Relaxed structures: CrVO4

Films of CrVO4 with (110) faces were cut to different thicknesses. Each has the bulk's composition, and bare surfaces. The in-plane lattice was held at the bulk's, and all atoms relaxed.

The (110) surface of CrVO4 (Cmcm), 4.6 Å film, spin-polarized, relaxed in PBEsol (Quantum ESPRESSO):
12
Lattice="6.0013 0 0 0 4.9543 0 0 0 16.263" pbc="T T F"
O 3.058 0.191 7.096
O 5.944 0.191 7.096
O 1.5 2.769 7.211
O 4.501 2.788 7.285
V 4.501 4.527 7.843
Cr 0 1.865 8.131
Cr 3.001 1.865 8.131
V 1.5 4.158 8.42
O 1.5 0.943 8.978
O 4.501 0.961 9.052
O 0.057 3.539 9.167
O 2.943 3.539 9.167

The (110) surface of CrVO4 (Cmcm), 9.2 Å film, spin-polarized, relaxed in PBEsol (Quantum ESPRESSO):
24
Lattice="6.0013 0 0 0 4.9543 0 0 0 20.8552" pbc="T T F"
V 4.501 4.427 6.677
O 3.139 0.393 6.995
O 5.863 0.393 6.995
O 1.5 2.48 7.174
O 4.501 2.729 7.172
Cr 0.079 1.915 8.096
Cr 2.922 1.915 8.096
O 1.5 1.013 9.139
O 0.167 3.479 9.24
O 2.834 3.479 9.24
O 4.501 1.303 9.266
V 1.5 4.303 9.814
V 4.501 1.292 11.042
O 3.168 2.117 11.615
O 5.834 2.117 11.615
O 1.5 4.292 11.59
O 4.501 4.582 11.716
Cr 3.079 3.68 12.759
Cr 5.923 3.68 12.759
O 1.5 2.867 13.683
O 4.501 3.116 13.681
O 0.138 0.247 13.86
O 2.863 0.247 13.86
V 1.5 1.168 14.178

The (110) surface of CrVO4 (Cmcm), 13.8 Å film, spin-polarized, relaxed in PBEsol (Quantum ESPRESSO):
36
Lattice="6.0013 0 0 0 4.9543 0 0 0 25.4474" pbc="T T F"
V 4.501 4.424 6.678
O 3.139 0.39 6.998
O 5.863 0.39 6.998
O 1.5 2.478 7.174
O 4.501 2.724 7.167
Cr 0.074 1.913 8.096
Cr 2.927 1.913 8.096
O 1.5 1.022 9.141
O 0.164 3.488 9.229
O 2.837 3.488 9.229
O 4.501 1.323 9.284
V 1.5 4.308 9.791
V 4.501 1.31 11.071
O 3.184 2.151 11.643
O 5.818 2.151 11.643
O 1.5 4.315 11.58
O 4.501 4.599 11.76
Cr 0 3.73 12.724
Cr 3.001 3.73 12.724
O 1.5 2.861 13.687
O 0.183 0.355 13.804
O 2.818 0.355 13.804
O 4.501 3.146 13.867
V 1.5 1.196 14.376
V 4.501 3.153 15.656
O 1.5 1.183 16.163
O 3.165 3.972 16.218
O 5.837 3.972 16.218
O 4.501 1.483 16.306
Cr 3.074 0.593 17.352
Cr 5.928 0.593 17.352
O 4.501 0.028 18.273
O 1.5 4.737 18.28
O 0.138 2.116 18.449
O 2.862 2.116 18.449
V 1.5 3.036 18.769
